Crystal record: Sc2Ag2Cu2InGa (P-4m2)

Sc2Ag2Cu2InGa was modelled from ScAgCuIn (F-43m) by making a 1 + 1 superlattice of In and Ga (001) planes.

r2SCAN: meta-GGA DFT (our DFT code), gave the structure
HSE06: hybrid DFT (our DFT code), relaxed for itself
PBEsol: plane-wave DFT (our DFT code), relaxed for itself
PET-MAD-S 1.6: machine-learned potential, relaxed for itself

Computing times, on virtual CPUs of a shared AMD EPYC server
Method | k-points | One run
r2SCAN (our DFT code) | 8×8×6 | 1.8 min on 1 CPU
r2SCAN (VASP) | 8×8×6 | not given
PBEsol (our DFT code) | 8×8×6 | 62 s on 1 CPU
v2-sregTM (VASP) | 8×8×6 | not given
r2SCAN (our DFT code, second run) | 8×8×6 | 66 s on 1 CPU
HSE06 (our DFT code) | 8×8×6 | 2.8 min on 8 CPUs
HSE12 (our DFT code) | 8×8×6 | 92 s on 8 CPUs
PET-MAD-S 1.6 | n/a | under 1 s on 1 CPU
One run is the wall time to compute the 8-atom cell from scratch, at fixed geometry with those k-points, plus any analysis of its bands, orbitals and charges, which differs between methods.

HSE06 tends to make a metal's bands too wide and its moments too large, so a GGA is often nearer to measurement. The density of states is a broadened average over interpolated bands, and can be 20% or more from the value at the Fermi level itself. The k-mesh alone can make changes of about 3% in the density of states, so its trend here is hardly resolved.

Property | r2SCAN | HSE06 | PBEsol | PET-MAD-S 1.6
Formation energy (eV/atom) | −0.316 | −0.343 | −0.330 | −0.305
Volume per atom (Å³) | 16.88 | 17.18 | 16.50 | 16.91
Bulk modulus (GPa) | n/a | 97 | 108 | 91
Density of states within 0.4 eV of E_F (states/eV per atom) | 0.35 | 0.29 | 0.38 | n/a
Shear modulus (GPa) | n/a | 34 | 34 | 32
Debye temperature from elasticity (K) | n/a | 278 | 275 | 267

It has no band gap in r2SCAN. It has none in HSE06 or HSE12 either.

At 0 K, PBEsol finds no imaginary vibration at the zone centre, though PET-MAD-S 1.6 finds a vibration that is very soft or unstable.

The crystal is tetragonal (P-4m2). Its primitive cell in extended XYZ format, in Å:
8
Lattice="4.554 0 0 0 4.554 0 0 0 6.5104" pbc="T T T"
Sc 0 0 0
Sc 2.277 2.277 3.255
Cu 2.277 0 1.537
Cu 0 2.277 4.974
Ag 0 2.277 1.543
Ag 2.277 0 4.967
Ga 2.277 2.277 0
In 0 0 3.255